Relaxed structures: Mg2CdZnO4

One point defect at a time was put into Mg2CdZnO4: O vacancy (next to 1 Cd, 3 Mg and 2 Zn); Mg vacancy (site 2 of 2); Zn vacancy. The perfect cell has 32 atoms. Its lattice was held, and the atoms relaxed.

A neutral O vacancy (next to 1 Cd, 3 Mg and 2 Zn) in Mg2CdZnO4 (P4/mmm), 32-atom cell, relaxed in r2SCAN:
31
Lattice="-4.3928 4.3928 0 -4.3928 -4.3928 0 4.3928 0 8.7532" pbc="T T T"
Mg -6.589 0 0.002
Mg -2.196 0 0.078
O -4.393 -2.196 1.998
O -6.589 0 1.986
O -2.196 0 2.044
O -4.393 2.196 1.998
Mg -2.196 -2.246 2.107
Zn -4.463 0 2.129
Zn 0.07 0 2.129
Mg -2.196 2.246 2.107
O -4.448 0 4.21
O 0.055 0 4.21
Cd -4.393 -2.196 4.328
Cd -2.196 0 4.305
Cd -4.393 2.196 4.328
O -2.196 -2.207 4.401
O -2.196 2.207 4.401
Cd 2.196 0 5.071
Mg -2.196 -2.034 6.633
Mg -2.196 2.034 6.633
O 0 -2.196 6.692
Zn -4.433 0 6.687
O -2.196 0 6.698
Zn 0.041 0 6.687
O 0 2.196 6.692
O -2.196 -2.217 8.695
Mg 0 -2.196 8.742
O 0.027 0 8.711
O 4.366 0 8.711
O -2.196 2.217 8.695
Mg 0 2.196 8.742

A neutral O vacancy (next to 1 Cd, 3 Mg and 2 Zn) in Mg2CdZnO4 (P4/mmm), 32-atom cell, relaxed in PBEsol:
31
Lattice="-4.3897 4.3897 0 -4.3897 -4.3897 0 4.3897 0 8.7523" pbc="T T T"
Mg -6.585 0 0.002
Mg -2.195 0 0.076
O -4.39 -2.195 2.004
O -6.585 0 1.992
O -4.39 2.195 2.004
Mg -2.195 -2.244 2.119
Zn -4.459 0 2.128
O -2.195 0 2.051
Zn 0.069 0 2.128
Mg -2.195 2.244 2.119
O -4.448 0 4.207
O 0.059 0 4.207
Cd -4.39 -2.195 4.329
Cd -2.195 0 4.307
Cd -4.39 2.195 4.329
O -2.195 -2.208 4.403
O -2.195 2.208 4.403
Cd 2.195 0 5.07
Mg -2.195 -2.036 6.624
Mg -2.195 2.036 6.624
O 0 -2.195 6.685
Zn -4.427 0 6.681
O -2.195 0 6.694
Zn 0.037 0 6.681
O 0 2.195 6.685
O -2.195 -2.218 8.693
Mg 0 -2.195 8.74
O 0.027 0 8.709
O 4.362 0 8.709
O -2.195 2.218 8.693
Mg 0 2.195 8.74

A neutral Mg vacancy (site 2 of 2) in Mg2CdZnO4 (P4/mmm), 32-atom cell, spin-polarized, relaxed in r2SCAN:
{"group": "I4mm", "cell": {"a": 6.212, "c": 17.506}, "sites": [["Cd", "8c", 0.2458, 0.2458, 0.2545], ["Mg", "2a", 0, 0, 0.116], ["Mg", "2a", 0, 0, 0.6222], ["Mg", "2a", 0, 0, 0.8869], ["Mg", "8c", 0.2415, 0.2415, 0.4984], ["O", "2a", 0, 0, 0.0027], ["O", "2a", 0, 0, 0.232], ["O", "2a", 0, 0, 0.5075], ["O", "2a", 0, 0, 0.7436], ["O", "4b", 0, 0.5, 0.0002], ["O", "4b", 0, 0.5, 0.2455], ["O", "8c", 0.2318, 0.2318, 0.8825], ["O", "8c", 0.2488, 0.2488, 0.6176], ["Zn", "4b", 0, 0.5, 0.1191], ["Zn", "4b", 0, 0.5, 0.3837]]}

A neutral Mg vacancy (site 2 of 2) in Mg2CdZnO4 (P4/mmm), 32-atom cell, spin-polarized, relaxed in PBEsol (doubtful):
{"group": "I4mm", "cell": {"a": 6.208, "c": 17.505}, "sites": [["Cd", "8c", 0.2457, 0.2457, 0.2548], ["Mg", "2a", 0, 0, 0.1165], ["Mg", "2a", 0, 0, 0.623], ["Mg", "2a", 0, 0, 0.8854], ["Mg", "8c", 0.2418, 0.2418, 0.4983], ["O", "2a", 0, 0, 0.0025], ["O", "2a", 0, 0, 0.2326], ["O", "2a", 0, 0, 0.5076], ["O", "2a", 0, 0, 0.7448], ["O", "4b", 0, 0.5, 0.0005], ["O", "4b", 0, 0.5, 0.2437], ["O", "8c", 0.2324, 0.2324, 0.882], ["O", "8c", 0.2488, 0.2488, 0.618], ["Zn", "4b", 0, 0.5, 0.1195], ["Zn", "4b", 0, 0.5, 0.3837]]}

A neutral Zn vacancy in Mg2CdZnO4 (P4/mmm), 32-atom cell, spin-polarized, relaxed in r2SCAN:
{"group": "I4mm", "cell": {"a": 6.212, "c": 17.506}, "sites": [["Cd", "8c", 0.2476, 0.2476, 0.2533], ["Mg", "4b", 0, 0.5, 0.1181], ["Mg", "4b", 0, 0.5, 0.382], ["Mg", "8c", 0.2444, 0.2444, 0.4995], ["O", "2a", 0, 0, 0.0061], ["O", "2a", 0, 0, 0.2288], ["O", "2a", 0, 0, 0.5062], ["O", "2a", 0, 0, 0.7335], ["O", "4b", 0, 0.5, 0.2543], ["O", "4b", 0, 0.5, 0.4996], ["O", "8c", 0.2266, 0.2266, 0.8836], ["O", "8c", 0.2489, 0.2489, 0.6167], ["Zn", "2a", 0, 0, 0.1173], ["Zn", "2a", 0, 0, 0.6197], ["Zn", "2a", 0, 0, 0.8872]]}

A neutral Zn vacancy in Mg2CdZnO4 (P4/mmm), 32-atom cell, spin-polarized, relaxed in PBEsol:
{"group": "I4mm", "cell": {"a": 6.208, "c": 17.505}, "sites": [["Cd", "8c", 0.2477, 0.2477, 0.2537], ["Mg", "4b", 0, 0.5, 0.1193], ["Mg", "4b", 0, 0.5, 0.3817], ["Mg", "8c", 0.2446, 0.2446, 0.4995], ["O", "2a", 0, 0, 0.0062], ["O", "2a", 0, 0, 0.2288], ["O", "2a", 0, 0, 0.5067], ["O", "2a", 0, 0, 0.7331], ["O", "4b", 0, 0.5, 0.2528], ["O", "4b", 0, 0.5, 0.4998], ["O", "8c", 0.2275, 0.2275, 0.8831], ["O", "8c", 0.2493, 0.2493, 0.6172], ["Zn", "2a", 0, 0, 0.1174], ["Zn", "2a", 0, 0, 0.6196], ["Zn", "2a", 0, 0, 0.8868]]}
